Relaxed structures: AgAlSe2

In AgAlSe2, one Ag atom in 10 was replaced by Cr, Zr or Ta. All runs used one cell of 40 atoms, in which the atoms and the lattice relaxed.

Cr substituting for Ag in AgAlSe2 (I-42d), 1 in 10, spin-polarized, relaxed in r2SCAN:
{"group": "I-4", "cell": {"a": 13.399, "c": 10.939}, "sites": [["Ag", "2b", 0, 0, 0.5], ["Ag", "8g", 0.0996, 0.6982, 0.9974], ["Ag", "8g", 0.0998, 0.1997, 0.2509], ["Al", "2a", 0, 0, 0], ["Al", "2c", 0, 0.5, 0.25], ["Al", "8g", 0.1003, 0.2001, 0.7504], ["Al", "8g", 0.1003, 0.6993, 0.5006], ["Cr", "2d", 0, 0.5, 0.75], ["Se", "8g", 0.0351, 0.8575, 0.8748], ["Se", "8g", 0.0407, 0.3372, 0.6287], ["Se", "8g", 0.0572, 0.3646, 0.1252], ["Se", "8g", 0.0655, 0.8423, 0.3758], ["Se", "8g", 0.2355, 0.2565, 0.876]]}

Cr substituting for Ag in AgAlSe2 (I-42d), 1 in 10, spin-polarized, relaxed in PBEsol:
{"group": "I-4", "cell": {"a": 13.19, "c": 11.031}, "sites": [["Ag", "2b", 0, 0, 0.5], ["Ag", "8g", 0.0992, 0.3029, 0.0044], ["Ag", "8g", 0.1001, 0.7999, 0.7492], ["Al", "2a", 0, 0, 0], ["Al", "2d", 0, 0.5, 0.75], ["Al", "8g", 0.1006, 0.3006, 0.4993], ["Al", "8g", 0.1008, 0.8006, 0.2488], ["Cr", "2c", 0, 0.5, 0.25], ["Se", "8g", 0.0383, 0.1439, 0.1253], ["Se", "8g", 0.0416, 0.6599, 0.3697], ["Se", "8g", 0.0556, 0.6383, 0.8751], ["Se", "8g", 0.0622, 0.1563, 0.6241], ["Se", "8g", 0.239, 0.7458, 0.1231]]}

Cr substituting for Ag in AgAlSe2 (I-42d), 1 in 10, spin-polarized, relaxed in HSE06:
{"group": "I-4", "cell": {"a": 13.426, "c": 10.978}, "sites": [["Ag", "2b", 0, 0, 0.5], ["Ag", "8g", 0.0995, 0.3017, 0.0025], ["Ag", "8g", 0.0999, 0.8001, 0.7494], ["Al", "2a", 0, 0, 0], ["Al", "2d", 0, 0.5, 0.75], ["Al", "8g", 0.1003, 0.3004, 0.4994], ["Al", "8g", 0.1003, 0.8, 0.2496], ["Cr", "2c", 0, 0.5, 0.25], ["Se", "8g", 0.0347, 0.1422, 0.1252], ["Se", "8g", 0.0408, 0.6639, 0.3718], ["Se", "8g", 0.0576, 0.6347, 0.875], ["Se", "8g", 0.0657, 0.1579, 0.6244], ["Se", "8g", 0.235, 0.7432, 0.124]]}

Zr substituting for Ag in AgAlSe2 (I-42d), 1 in 10, spin-polarized, relaxed in r2SCAN:
{"group": "I-4", "cell": {"a": 13.479, "c": 10.995}, "sites": [["Ag", "2b", 0, 0, 0.5], ["Ag", "8g", 0.0988, 0.6975, 0.9958], ["Ag", "8g", 0.1007, 0.2011, 0.2492], ["Al", "2a", 0, 0, 0], ["Al", "2c", 0, 0.5, 0.25], ["Al", "8g", 0.1015, 0.1965, 0.7547], ["Al", "8g", 0.1026, 0.7017, 0.4971], ["Se", "8g", 0.0359, 0.8579, 0.8757], ["Se", "8g", 0.0406, 0.3311, 0.6266], ["Se", "8g", 0.0571, 0.3654, 0.1243], ["Se", "8g", 0.0638, 0.8431, 0.3738], ["Se", "8g", 0.2365, 0.2558, 0.8773], ["Zr", "2d", 0, 0.5, 0.75]]}

Zr substituting for Ag in AgAlSe2 (I-42d), 1 in 10, spin-polarized, relaxed in PBEsol:
{"group": "I-4", "cell": {"a": 13.249, "c": 11.124}, "sites": [["Ag", "2b", 0, 0, 0.5], ["Ag", "8g", 0.0974, 0.3054, 0.0079], ["Ag", "8g", 0.1017, 0.7985, 0.7498], ["Al", "2a", 0, 0, 0], ["Al", "2d", 0, 0.5, 0.75], ["Al", "8g", 0.1022, 0.8047, 0.2433], ["Al", "8g", 0.1037, 0.298, 0.5042], ["Se", "8g", 0.0397, 0.1435, 0.1243], ["Se", "8g", 0.0402, 0.6669, 0.3715], ["Se", "8g", 0.0553, 0.638, 0.8753], ["Se", "8g", 0.0604, 0.155, 0.6266], ["Se", "8g", 0.2405, 0.7476, 0.1201], ["Zr", "2c", 0, 0.5, 0.25]]}

Ta substituting for Ag in AgAlSe2 (I-42d), 1 in 10, spin-polarized, relaxed in r2SCAN:
{"group": "I-4", "cell": {"a": 13.474, "c": 10.841}, "sites": [["Ag", "2b", 0, 0, 0.5], ["Ag", "8g", 0.0953, 0.6913, 0.9865], ["Ag", "8g", 0.1032, 0.2025, 0.2503], ["Al", "2a", 0, 0, 0], ["Al", "2c", 0, 0.5, 0.25], ["Al", "8g", 0.1017, 0.6998, 0.5032], ["Al", "8g", 0.1031, 0.1932, 0.755], ["Se", "8g", 0.0364, 0.8588, 0.875], ["Se", "8g", 0.0385, 0.3318, 0.6389], ["Se", "8g", 0.0577, 0.3658, 0.1236], ["Se", "8g", 0.0616, 0.8405, 0.3764], ["Se", "8g", 0.2369, 0.2514, 0.8814], ["Ta", "2d", 0, 0.5, 0.75]]}

Ta substituting for Ag in AgAlSe2 (I-42d), 1 in 10, spin-polarized, relaxed in PBEsol:
{"group": "I-4", "cell": {"a": 13.253, "c": 10.952}, "sites": [["Ag", "2b", 0, 0, 0.5], ["Ag", "8g", 0.0933, 0.3108, 0.016], ["Ag", "8g", 0.1043, 0.7967, 0.7491], ["Al", "2a", 0, 0, 0], ["Al", "2d", 0, 0.5, 0.75], ["Al", "8g", 0.1023, 0.2993, 0.4973], ["Al", "8g", 0.1037, 0.8082, 0.2434], ["Se", "8g", 0.0392, 0.6665, 0.3603], ["Se", "8g", 0.0402, 0.1427, 0.1251], ["Se", "8g", 0.0565, 0.637, 0.8766], ["Se", "8g", 0.0578, 0.1578, 0.6242], ["Se", "8g", 0.2404, 0.7519, 0.1164], ["Ta", "2c", 0, 0.5, 0.25]]}

Ta substituting for Ag in AgAlSe2 (I-42d), 1 in 10, spin-polarized, relaxed in HSE06:
{"group": "I-4", "cell": {"a": 13.492, "c": 10.849}, "sites": [["Ag", "2b", 0, 0, 0.5], ["Ag", "8g", 0.0939, 0.6909, 0.9857], ["Ag", "8g", 0.1034, 0.2027, 0.2509], ["Al", "2a", 0, 0, 0], ["Al", "2c", 0, 0.5, 0.25], ["Al", "8g", 0.1009, 0.6993, 0.5046], ["Al", "8g", 0.1032, 0.1931, 0.7545], ["Se", "8g", 0.0358, 0.8593, 0.8746], ["Se", "8g", 0.0387, 0.3311, 0.6396], ["Se", "8g", 0.0583, 0.3665, 0.1237], ["Se", "8g", 0.0619, 0.8399, 0.3766], ["Se", "8g", 0.2361, 0.2515, 0.8818], ["Ta", "2d", 0, 0.5, 0.75]]}
